Relaxed structures: SrPd2Ge2

One point defect at a time was put into SrPd2Ge2: Pd vacancy; Sr interstitial; H interstitial. The perfect cell has 25 atoms. Its lattice was held, and the atoms relaxed.

A neutral Pd vacancy in SrPd2Ge2 (I4/mmm), 25-atom cell, relaxed in PBEsol (VASP):
{"group": "I-4", "cell": {"a": 9.75, "c": 10.241}, "sites": [["Ge", "4e", 0, 0, 0.372], ["Ge", "8g", 0.0937, 0.6954, 0.8577], ["Ge", "8g", 0.0968, 0.6961, 0.122], ["Pd", "2c", 0, 0.5, 0.25], ["Pd", "8g", 0.0995, 0.202, 0.2506], ["Pd", "8g", 0.1092, 0.1944, 0.7493], ["Sr", "2a", 0, 0, 0], ["Sr", "8g", 0.0992, 0.6974, 0.5056]]}

A neutral Sr interstitial in SrPd2Ge2 (I4/mmm), 25-atom cell, relaxed in PBEsol (VASP):
{"group": "P-1", "cell": {"a": 8.588, "b": 8.588, "c": 8.588, "alpha": 106.8, "beta": 110.82, "gamma": 110.82}, "sites": [["Ge", "2i", 0.0419, 0.5062, 0.688], ["Ge", "2i", 0.0442, 0.8587, 0.0263], ["Ge", "2i", 0.2979, 0.9677, 0.5662], ["Ge", "2i", 0.3039, 0.2164, 0.8084], ["Ge", "2i", 0.4955, 0.3853, 0.3784], ["Pd", "2i", 0.01, 0.2385, 0.7499], ["Pd", "2i", 0.2651, 0.1581, 0.0537], ["Pd", "2i", 0.2682, 0.6984, 0.615], ["Pd", "2i", 0.382, 0.056, 0.3551], ["Pd", "2i", 0.3908, 0.5257, 0.8399], ["Sr", "2i", 0.0927, 0.2019, 0.3945], ["Sr", "2i", 0.2781, 0.5787, 0.2064], ["Sr", "2i", 0.37, 0.8535, 0.0179]]}

A neutral H interstitial in SrPd2Ge2 (I4/mmm), 25-atom cell, relaxed in PBEsol (VASP):
26
Lattice="2.1802 -6.5406 5.1204 6.5406 2.1802 -5.1204 6.5406 2.1802 5.1204" pbc="T T T"
Pd 6.49 0.04 -2.534
Pd 8.677 2.252 -2.543
Sr 8.685 -4.339 0.02
Sr 4.332 0.019 0.045
Sr 8.64 0.019 0.022
Ge 10.858 -2.14 1.296
Ge 10.869 2.206 1.335
Ge 6.509 -2.162 1.352
Ge 2.149 -2.135 1.37
Pd 6.516 -4.343 2.587
Pd 4.334 -2.175 2.626
Pd 8.705 -2.156 2.579
Pd 6.534 0.031 2.595
Pd 10.864 0.021 2.578
Pd 8.699 2.131 2.563
Ge 4.324 -4.413 3.795
Ge 8.693 -4.328 3.831
Ge 4.329 0.118 3.805
Ge 13.035 0.053 3.85
Ge 8.698 0.004 3.857
H 4.325 -1.787 4.287
Sr 6.555 -2.147 5.149
Sr 10.863 -2.144 5.168
Ge 8.69 -4.333 6.462
Pd 6.489 -4.243 7.658
Pd 8.669 -2.156 7.715
